CuAg2SnSe4 (I-4)

CuAg2SnSe4 was built from MgAg2SnSe4 (I-4) by replacing Mg by Cu.

How was it computed?
We optimised the atoms and lattice with plane-wave PBEsol in our DFT code, keeping the symmetry. We then ran the hybrid HSE06 (our DFT code) on the result. For comparison we relaxed it with the machine-learned potential PET-OMat-S and r2SCAN (VASP).

Computing times, on virtual CPUs of a shared AMD EPYC server
Method | k-points | One run
PBEsol (our DFT code) | 9×9×9 | 3.3 min on 1 CPU
r2SCAN (VASP) | 9×9×9 | not given
TASK (VASP) | 9×9×9 | not given
HSE06 (our DFT code) | 9×9×9 | 2.6 min on 16 CPUs
PET-OMat-S | n/a | under 1 s on 1 CPU
One run is the wall time to compute the 8-atom cell from scratch, at fixed geometry with those k-points, plus any analysis of its bands, orbitals and charges, which differs between methods.

HSE06 tends to make a metal's bands too wide and its moments too large, so a GGA is often nearer to measurement. The density of states is a broadened average over interpolated bands, and can be 20% or more from the value at the Fermi level itself.

Where are the atoms?
Tetragonal, I-4 (No. 82), with a = 5.875 Å, c = 11.458 Å
Cu 2b (0, 0, 1/2)
Se 8g (0.235, 0.234, 0.3834)
Ag 2a (0, 0, 0), 2d (1/2, 0, 1/4)
Sn 2c (0, 1/2, 1/4)

What is known of its stability?
At 0 K, PET-OMat-S finds no imaginary vibration in a supercell of 64 atoms.

What does the calculation predict?
Formation energy (eV/atom): PBEsol gives −0.184, PET-OMat-S gives −0.226, r2SCAN gives −0.272
Volume per atom (Å³): PBEsol gives 24.71, PET-OMat-S gives 26.19, r2SCAN gives 25.46
Bulk modulus (GPa): PET-OMat-S gives 51
Density of states at E_F (states/eV per atom): PBEsol gives 0.56, HSE06 gives 0.48, r2SCAN gives 0.62

It has no band gap in PBEsol. It has none in HSE06 either.